Relaxed structures: Sb2Se2Te

In Sb2Se2Te, one Sb atom in 14 (next to 6 Se) was replaced by Ga or Au. All runs used one cell of 35 atoms, in which the atoms and the lattice relaxed.

Ga substituting for Sb (next to 6 Se) in Sb2Se2Te (R3m), 1 in 14, relaxed in r2SCAN+rVV10:
{"group": "R3", "cell": {"a": 10.83, "c": 29.549}, "sites": [["Ga", "3a", 0, 0, 0.9302], ["Sb", "3a", 0, 0, 0.1418], ["Sb", "9b", 0.0483, 0.8098, 0.8081], ["Sb", "9b", 0.0536, 0.809, 0.5985], ["Sb", "9b", 0.14, 0.4246, 0.933], ["Sb", "9b", 0.1439, 0.4279, 0.1422], ["Se", "3a", 0, 0, 0.3172], ["Se", "3a", 0, 0, 0.5374], ["Se", "9b", 0.0434, 0.8258, 0.9787], ["Se", "9b", 0.0494, 0.8091, 0.2036], ["Se", "9b", 0.1415, 0.4256, 0.3168], ["Se", "9b", 0.1549, 0.4433, 0.541], ["Te", "3a", 0, 0, 0.7475], ["Te", "9b", 0.0441, 0.8072, 0.4155], ["Te", "9b", 0.1424, 0.4281, 0.7485]]}

Ga substituting for Sb (next to 6 Se) in Sb2Se2Te (R3m), 1 in 14, relaxed in rVV10:
{"group": "R3", "cell": {"a": 11.088, "c": 29.33}, "sites": [["Ga", "3a", 0, 0, 0.9351], ["Sb", "3a", 0, 0, 0.1398], ["Sb", "9b", 0.0476, 0.8095, 0.8064], ["Sb", "9b", 0.0528, 0.81, 0.5999], ["Sb", "9b", 0.1402, 0.4256, 0.9341], ["Sb", "9b", 0.1418, 0.4279, 0.1403], ["Se", "3a", 0, 0, 0.3199], ["Se", "3a", 0, 0, 0.538], ["Se", "9b", 0.0439, 0.8236, 0.9822], ["Se", "9b", 0.05, 0.8101, 0.204], ["Se", "9b", 0.1427, 0.4265, 0.3197], ["Se", "9b", 0.1522, 0.4403, 0.5403], ["Te", "3a", 0, 0, 0.7449], ["Te", "9b", 0.0441, 0.8069, 0.4123], ["Te", "9b", 0.1423, 0.4278, 0.7456]]}

Au substituting for Sb (next to 6 Se) in Sb2Se2Te (R3m), 1 in 14, relaxed in r2SCAN+rVV10:
{"group": "R3", "cell": {"a": 10.801, "c": 29.706}, "sites": [["Au", "3a", 0, 0, 0.0293], ["Sb", "3a", 0, 0, 0.8613], ["Sb", "9b", 0.0409, 0.2376, 0.5239], ["Sb", "9b", 0.051, 0.2415, 0.736], ["Sb", "9b", 0.1414, 0.7174, 0.0694], ["Sb", "9b", 0.1416, 0.7119, 0.8601], ["Se", "3a", 0, 0, 0.4649], ["Se", "3a", 0, 0, 0.6858], ["Se", "9b", 0.044, 0.2382, 0.3515], ["Se", "9b", 0.0495, 0.2385, 0.1307], ["Se", "9b", 0.131, 0.7165, 0.684], ["Se", "9b", 0.14, 0.7109, 0.4642], ["Te", "3a", 0, 0, 0.2537], ["Te", "9b", 0.0483, 0.2389, 0.9195], ["Te", "9b", 0.145, 0.7153, 0.2517]]}

Au substituting for Sb (next to 6 Se) in Sb2Se2Te (R3m), 1 in 14, relaxed in rVV10:
{"group": "R3", "cell": {"a": 11.078, "c": 29.468}, "sites": [["Au", "3a", 0, 0, 0.8885], ["Sb", "3a", 0, 0, 0.7197], ["Sb", "9b", 0.0397, 0.2376, 0.3825], ["Sb", "9b", 0.0507, 0.241, 0.5917], ["Sb", "9b", 0.1413, 0.7117, 0.7191], ["Sb", "9b", 0.1417, 0.7165, 0.9248], ["Se", "3a", 0, 0, 0.3214], ["Se", "3a", 0, 0, 0.5399], ["Se", "9b", 0.0451, 0.2382, 0.2056], ["Se", "9b", 0.0489, 0.2395, 0.9877], ["Se", "9b", 0.1327, 0.7161, 0.5385], ["Se", "9b", 0.141, 0.7119, 0.321], ["Te", "3a", 0, 0, 0.1136], ["Te", "9b", 0.0478, 0.2393, 0.7791], ["Te", "9b", 0.1446, 0.7145, 0.1118]]}
